Relaxed structures: Al5As4Sb

In Al5As4Sb, one As atom in 12 (site 1 of 4) was replaced by C, P or S. All runs used one cell of 30 atoms, in which the atoms and the lattice relaxed.

Al5As4Sb (Cm), relaxed in PBE (Quantum ESPRESSO):
{"group": "Cm", "cell": {"a": 7.141, "b": 4.124, "c": 17.01, "beta": 98.04}, "sites": [["Al", "2a", 0.0001, 0, 0.9999], ["Al", "2a", 0.1016, 0.5, 0.8051], ["Al", "2a", 0.2035, 0, 0.6102], ["Al", "2a", 0.2964, 0.5, 0.3892], ["Al", "2a", 0.3982, 0, 0.1948], ["As", "2a", 0.0526, 0.5, 0.6576], ["As", "2a", 0.2473, 0.5, 0.242], ["As", "2a", 0.3492, 0, 0.0473], ["As", "2a", 0.4507, 0.5, 0.8524], ["Sb", "2a", 0.1505, 0, 0.4514]]}

C substituting for As (site 1 of 4) in Al5As4Sb (Cm), 1 in 12, relaxed in PBE (Quantum ESPRESSO):
30
Lattice="0.0036 7.0139 0.0133 -6.0724 -3.5101 0.0133 -2.078 1.1998 16.6916" pbc="T T T"
As -6.118 -1.145 0.694
As -3.994 2.365 0.685
As -2.02 5.785 0.685
Al -6.099 -1.156 3.148
Al -4.034 2.362 3.144
Al -2.037 5.821 3.144
As -6.059 1.179 3.988
As -2.028 1.152 3.975
As -4.066 4.686 4.019
Al -6.098 1.191 6.439
Al -2.058 1.18 6.426
Al -4.083 4.696 6.48
Sb -4.064 0.025 7.632
Sb -6.101 3.505 7.645
Sb -2.026 3.508 7.611
Al -4.088 0.032 10.34
Al -2.051 3.523 10.325
Al -6.118 3.522 10.354
As -6.086 -1.164 11.134
As -4.078 2.385 11.14
As -2.079 5.847 11.14
Al -5.785 -1.337 13.662
Al -4.091 2.75 13.671
Al -2.402 5.676 13.671
As -6.109 1.193 14.179
As -2.066 1.189 14.166
C -4.09 4.7 14.265
Al -4.099 4.705 16.275
Al -6.132 1.201 16.631
Al -2.084 1.204 16.618

P substituting for As (site 1 of 4) in Al5As4Sb (Cm), 1 in 12, relaxed in PBE (Quantum ESPRESSO):
30
Lattice="0.0007 7.1215 0 -6.1671 -3.5614 0 -2.0554 1.1867 16.7984" pbc="T T T"
As -6.175 -1.183 0.775
As -4.101 2.379 0.775
As -2.055 5.924 0.775
Al -6.172 -1.184 3.259
Al -4.105 2.378 3.259
Al -2.056 5.927 3.259
As -6.162 1.189 4.055
As -2.055 1.182 4.055
As -4.115 4.75 4.062
Al -6.165 1.187 6.533
Al -2.056 1.185 6.533
Al -4.113 4.748 6.543
Sb -4.111 0.003 7.593
Sb -6.17 3.558 7.593
Sb -2.052 3.559 7.588
Al -4.111 0.002 10.266
Al -6.169 3.558 10.266
Al -2.052 3.559 10.263
As -6.159 -1.192 11.067
As -4.11 2.382 11.067
As -2.062 5.929 11.067
Al -6.115 -1.218 13.552
Al -4.111 2.435 13.552
Al -2.109 5.904 13.552
As -6.167 1.187 14.316
As -2.056 1.187 14.316
P -4.111 4.748 14.322
Al -4.11 4.747 16.729
Al -6.166 1.186 16.79
Al -2.055 1.186 16.79

S substituting for As (site 1 of 4) in Al5As4Sb (Cm), 1 in 12, spin-polarized, relaxed in PBE (Quantum ESPRESSO):
30
Lattice="0.0031 7.1584 -0.0107 -6.1978 -3.5819 -0.0107 -2.0209 1.1668 16.7242" pbc="T T T"
Al -4.127 -0.004 -0.006
Al -6.191 3.575 -0.017
As -6.202 -1.193 0.742
As -4.117 2.389 0.736
As -2.061 5.951 0.736
Al -6.198 -1.195 3.236
Al -4.107 2.389 3.23
Al -2.055 5.942 3.23
As -6.18 1.19 4.009
As -2.057 1.179 4.019
As -4.125 4.768 4.017
Al -6.182 1.185 6.491
Al -2.054 1.183 6.502
Al -4.121 4.766 6.503
Sb -6.19 3.569 7.542
Sb -2.052 3.571 7.543
Sb -4.122 -0.002 7.553
Al -4.097 -0.01 10.231
Al -6.171 3.552 10.22
Al -2.024 3.555 10.222
As -6.15 -1.223 11.003
As -4.096 2.386 11.009
As -2.047 5.935 11.009
Al -6.168 -1.213 13.466
Al -4.091 2.352 13.473
Al -2.016 5.947 13.473
As -6.159 1.167 14.248
S -4.091 4.749 14.246
As -2.026 1.172 14.259
Al -4.078 4.741 16.693
